Crystal record: Cu3PS4 (P-43m)

The starting structure is a calculated one from the Open Quantum Materials Database.

Quantum ESPRESSO relaxed the cell in PBEsol, with GBRV 1.5 ultrasoft PBEsol pseudopotentials, cutoffs of 50 Ry for the orbitals and 400 Ry for the density, and Gaussian smearing of 0.1 eV. A copy was also relaxed with the machine-learned potential PET-OMAD-S, r2SCAN (VASP) and GAM (VASP).

Computing times, on virtual CPUs of a shared AMD EPYC server
Method | k-points | One run
PBEsol (Quantum ESPRESSO) | 8×8×8 | 3 min on 6 CPUs
GAM (VASP) | 8×8×8 | not given
r2SCAN (VASP) | 8×8×8 | not given
PET-OMAD-S | n/a | under 1 s on 1 CPU
One run is the wall time to compute the 8-atom cell from scratch, at fixed geometry with those k-points, plus any analysis of its bands, orbitals and charges, which differs between methods.

The formation energy's elemental references include orthorhombic P and the S8 molecule. GAM is a nonseparable gradient functional of the Minnesota family, made for molecules, including those with transition metals. GAM typically makes a semiconductor's gap 0.7 eV too narrow. The density of states is a broadened average over interpolated bands, and can be 20% or more from the value at the Fermi level itself. A review of the runs doubts the density of states, as the average over energy may be far from the value at the Fermi level itself, and can even change the other way.

Property | PBEsol | PET-OMAD-S | r2SCAN | GAM
Band gap (eV) | 0.00 | n/a | n/a | 0.34
Formation energy (eV/atom) | −0.296 | −0.309 | −0.348 | −0.173
Volume per atom (Å³) | 16.74 | 16.76 | 17.13 | 18.39
Bulk modulus (GPa) | 96 | 94 | 88 | 57
Density of states at E_F (states/eV per atom) | 0.16 | n/a | n/a | n/a
Shear modulus (GPa) | 34 | 34 | 34 | 27
Debye temperature from elasticity (K) | 364 | 363 | 364 | 327
Highest phonon at Γ (cm⁻¹) | 431 | 442 | 437 | 482

It has no band gap in PBEsol, and the states at the Fermi level are mainly Cu d and S p.

A sample of this composition has been made, with a cell that fits Pmn21 (Yang et al., 2021).

At 0 K, PBEsol finds no imaginary vibration at the zone centre.

Cubic, P-43m (No. 215), with a = 5.116 Å
P 1a (0, 0, 0)
S 4e (0.238, 0.238, 0.238)
Cu 3c (0, 1/2, 1/2)